Relaxed structures: Na7Al3O8

One point defect at a time was put into Na7Al3O8: Na vacancy (site 4 of 7); Na vacancy (site 7 of 7); Al vacancy (site 1 of 3). The perfect cell has 36 atoms. Its lattice was held, and the atoms relaxed.

Na7Al3O8 (P-1), relaxed in r2SCAN:
{"group": "P-1", "cell": {"a": 5.836, "b": 7.929, "c": 11.264, "alpha": 69.42, "beta": 89.63, "gamma": 70.99}, "sites": [["Al", "2i", 0.0423, 0.6754, 0.6449], ["Al", "2i", 0.0675, 0.6997, 0.1367], ["Al", "2i", 0.1663, 0.0959, 0.1582], ["Na", "2i", 0.1494, 0.0994, 0.6681], ["Na", "2i", 0.2566, 0.51, 0.9439], ["Na", "2i", 0.2756, 0.4813, 0.4492], ["Na", "2i", 0.3402, 0.9022, 0.9502], ["Na", "2i", 0.3738, 0.9121, 0.4436], ["Na", "2i", 0.4493, 0.3075, 0.7612], ["Na", "2i", 0.4732, 0.2911, 0.2715], ["O", "2i", 0.0229, 0.4405, 0.7252], ["O", "2i", 0.0503, 0.782, 0.7611], ["O", "2i", 0.0681, 0.9059, 0.1628], ["O", "2i", 0.157, 0.2344, 0.9937], ["O", "2i", 0.2212, 0.1988, 0.4647], ["O", "2i", 0.3225, 0.6329, 0.5821], ["O", "2i", 0.3598, 0.5929, 0.1052], ["O", "2i", 0.4655, 0.01, 0.2307]]}

Na7Al3O8 (P-1), relaxed in PBEsol:
{"group": "P-1", "cell": {"a": 5.857, "b": 7.955, "c": 11.3, "alpha": 69.41, "beta": 89.67, "gamma": 71.09}, "sites": [["Al", "2i", 0.0427, 0.675, 0.6453], ["Al", "2i", 0.0668, 0.7009, 0.1363], ["Al", "2i", 0.1654, 0.0963, 0.1583], ["Na", "2i", 0.151, 0.0982, 0.6676], ["Na", "2i", 0.2572, 0.5095, 0.9442], ["Na", "2i", 0.2752, 0.4818, 0.4493], ["Na", "2i", 0.3412, 0.9023, 0.9491], ["Na", "2i", 0.3723, 0.9122, 0.4442], ["Na", "2i", 0.4487, 0.3068, 0.7616], ["Na", "2i", 0.47, 0.2934, 0.2705], ["O", "2i", 0.0228, 0.4401, 0.7253], ["O", "2i", 0.0521, 0.7808, 0.7618], ["O", "2i", 0.0648, 0.907, 0.1634], ["O", "2i", 0.1587, 0.234, 0.9937], ["O", "2i", 0.2211, 0.1991, 0.4644], ["O", "2i", 0.3232, 0.6323, 0.5826], ["O", "2i", 0.3593, 0.5952, 0.1044], ["O", "2i", 0.4644, 0.01, 0.2314]]}

A neutral Na vacancy (site 4 of 7) in Na7Al3O8 (P-1), 36-atom cell, spin-polarized, relaxed in r2SCAN:
35
Lattice="5.8363 -0.0008 0.006 2.5838 7.4962 -0.0011 0.063 4.1677 10.4649" pbc="T T T"
O 6.881 5.806 0.094
Na 4.174 0.898 0.489
Na 5.583 3.929 0.596
O 3.609 4.889 1.137
Al 2.195 5.847 1.455
Al 1.275 1.399 1.652
O 2.807 7.474 1.731
O 2.856 1.1 2.278
O 6.171 2.682 2.451
Na 5 6.306 2.486
Na 3.443 3.303 2.833
O 7.105 5.397 2.884
Na 7.348 8.292 3.415
Al 6.419 3.94 3.681
O 4.879 4.45 4.374
Na 2.861 5.595 4.697
O 1.777 3.6 4.896
Na 5.659 6.291 5.613
O 6.95 8.199 5.553
Na 3.745 2.856 5.73
O 3.639 7.015 6.325
Al 2.121 7.709 6.864
Na 1.097 3.429 6.982
O 1.263 6.332 7.584
Na 4.97 8.313 7.664
Na 3.46 5.36 7.982
O 5.707 10.522 8.038
O 2.4 8.991 8.062
O 5.683 4.182 8.745
Al 7.238 10.25 8.828
Al 6.238 5.828 9.028
O 4.819 6.764 9.383
Na 2.87 7.71 9.959
Na 4.348 10.72 9.951
O 1.549 5.871 10.366

A neutral Na vacancy (site 4 of 7) in Na7Al3O8 (P-1), 36-atom cell, spin-polarized, relaxed in PBEsol:
35
Lattice="5.8567 -0.0059 0.0056 2.5863 7.5232 -0.0014 0.0587 4.1838 10.4963" pbc="T T T"
O 6.894 5.823 0.091
Na 4.187 0.901 0.5
Na 5.602 3.942 0.6
O 3.621 4.913 1.129
Al 2.197 5.871 1.452
Al 1.273 1.405 1.661
O 2.8 7.506 1.747
O 2.864 1.108 2.29
O 6.182 2.687 2.458
Na 5.015 6.327 2.491
Na 3.438 3.327 2.832
O 7.125 5.411 2.886
Na 7.362 8.32 3.445
Al 6.436 3.951 3.691
O 4.888 4.469 4.378
Na 2.864 5.614 4.722
O 1.783 3.618 4.906
Na 5.663 6.311 5.637
O 6.944 8.226 5.582
Na 3.753 2.858 5.742
O 3.644 7.033 6.35
Al 2.122 7.738 6.88
Na 1.1 3.434 6.994
O 1.264 6.354 7.612
Na 4.994 8.329 7.683
Na 3.47 5.378 7.999
O 2.408 9.025 8.087
O 5.721 10.558 8.055
O 5.712 4.187 8.767
Al 7.257 10.281 8.849
Al 6.259 5.84 9.06
O 4.834 6.779 9.424
Na 2.876 7.736 9.979
Na 4.357 10.747 9.963
O 1.557 5.893 10.403

A neutral Na vacancy (site 7 of 7) in Na7Al3O8 (P-1), 36-atom cell, spin-polarized, relaxed in r2SCAN:
35
Lattice="5.8363 -0.0008 0.006 2.5838 7.4962 -0.0011 0.063 4.1677 10.4649" pbc="T T T"
Na 4.018 0.862 0.436
Na 5.641 3.919 0.577
O 3.662 4.733 1.336
Al 2.28 5.784 1.43
Al 1.196 1.38 1.661
O 2.759 7.44 1.726
Na 5.048 6.241 2.314
O 2.746 1.036 2.391
O 6.097 2.583 2.597
O 7.127 5.341 2.845
Na 3.638 3.15 2.888
Na 7.283 8.033 3.449
Al 6.467 3.918 3.715
O 4.96 4.474 4.432
Na 2.922 5.488 4.625
Na 4.536 8.693 4.63
O 1.844 3.472 4.891
O 6.651 8.212 5.572
Na 3.954 2.956 5.841
Na 5.591 6.175 5.841
O 3.533 7.162 6.05
Al 2.033 7.765 6.744
Na 1.211 3.561 7.107
O 1.324 6.386 7.637
Na 4.843 8.446 7.709
O 2.435 9.099 7.858
Na 3.433 5.434 7.996
O 5.783 10.568 7.983
O 5.582 4.321 8.687
Al 7.307 10.288 8.776
Al 6.233 5.904 9.062
O 4.771 6.829 9.35
Na 2.844 7.851 9.909
O 1.453 6.088 10.458
O 7.17 9.791 10.466

A neutral Na vacancy (site 7 of 7) in Na7Al3O8 (P-1), 36-atom cell, spin-polarized, relaxed in PBEsol:
35
Lattice="5.8567 -0.0059 0.0056 2.5863 7.5232 -0.0014 0.0587 4.1838 10.4963" pbc="T T T"
O 7.113 5.645 0.003
Na 4.034 0.863 0.454
Na 5.647 3.937 0.573
O 3.67 4.762 1.332
Al 2.282 5.809 1.432
Al 1.193 1.389 1.666
O 2.741 7.48 1.731
Na 5.061 6.262 2.314
O 2.748 1.039 2.403
O 6.108 2.595 2.597
Na 3.634 3.177 2.88
O 7.146 5.363 2.858
Na 7.295 8.065 3.465
Al 6.484 3.929 3.725
O 4.973 4.486 4.45
Na 2.93 5.506 4.643
Na 4.539 8.728 4.647
O 1.85 3.483 4.902
O 6.668 8.238 5.592
Na 3.976 2.961 5.852
Na 5.608 6.193 5.853
O 3.542 7.188 6.07
Al 2.035 7.792 6.768
Na 1.217 3.563 7.121
O 1.325 6.401 7.657
Na 4.862 8.465 7.744
O 2.447 9.123 7.896
Na 3.438 5.446 8.023
O 5.802 10.599 7.992
O 5.606 4.325 8.7
Al 7.325 10.315 8.801
Al 6.25 5.915 9.089
O 4.781 6.838 9.381
Na 2.851 7.875 9.949
O 1.461 6.107 10.485

A neutral Al vacancy (site 1 of 3) in Na7Al3O8 (P-1), 36-atom cell, spin-polarized, relaxed in r2SCAN:
35
Lattice="5.8363 -0.0008 0.006 2.5838 7.4962 -0.0011 0.063 4.1677 10.4649" pbc="T T T"
O 6.854 5.753 0.057
Na 4.211 1.003 0.576
Na 5.627 3.866 0.704
O 3.613 4.879 1.06
Al 2.192 5.824 1.384
O 2.752 7.453 1.736
Na 4.938 6.312 2.384
O 2.952 1.026 2.527
O 5.55 2.811 2.824
Na 3.308 3.357 2.781
O 7.143 5.286 2.829
Na 7.551 8.23 3.526
Al 6.394 4.018 3.803
O 4.865 4.602 4.435
Na 4.561 8.699 4.598
Na 2.819 5.543 4.73
O 1.794 3.453 4.859
O 6.667 8.238 5.593
Na 3.885 2.969 5.806
Na 5.565 6.257 5.799
O 3.572 7.223 6.063
Al 2.045 7.74 6.739
Na 1.17 3.469 7.01
O 1.331 6.251 7.471
Na 4.954 8.34 7.674
O 2.361 8.965 7.998
O 5.713 10.534 8.003
Na 3.478 5.393 8.095
O 5.661 4.17 8.684
Al 7.229 10.231 8.8
Al 6.347 5.763 8.971
O 5.017 6.783 9.409
Na 2.956 7.71 9.879
O 1.955 5.63 10.005
Na 4.442 10.773 9.987

A neutral Al vacancy (site 1 of 3) in Na7Al3O8 (P-1), 36-atom cell, spin-polarized, relaxed in PBEsol:
35
Lattice="5.8567 -0.0059 0.0056 2.5863 7.5232 -0.0014 0.0587 4.1838 10.4963" pbc="T T T"
O 6.881 5.786 0.049
Na 4.27 1.026 0.591
Na 5.673 3.89 0.736
O 3.636 4.938 1.057
Al 2.173 5.83 1.401
O 2.734 7.437 1.858
Na 4.952 6.282 2.447
O 5.526 8.482 2.478
Na 3.239 3.306 2.717
O 5.469 2.79 2.829
O 7.128 5.182 2.787
Na 7.512 8.277 3.575
Al 6.352 3.959 3.808
O 4.859 4.633 4.473
Na 4.532 8.699 4.552
Na 2.782 5.546 4.716
O 1.755 3.42 4.869
O 6.646 8.263 5.638
Na 3.873 2.978 5.805
Na 5.558 6.271 5.834
O 3.566 7.255 6.056
Al 2.047 7.78 6.758
Na 1.188 3.504 7.041
O 1.337 6.272 7.464
Na 4.99 8.401 7.686
O 2.382 9.016 8.01
O 5.758 10.604 8.015
Na 3.517 5.429 8.135
O 5.724 4.2 8.75
Al 7.275 10.288 8.824
Al 6.42 5.808 9.011
O 5.082 6.84 9.44
Na 3.009 7.774 9.887
O 2.042 5.711 9.991
Na 4.499 10.881 10.057
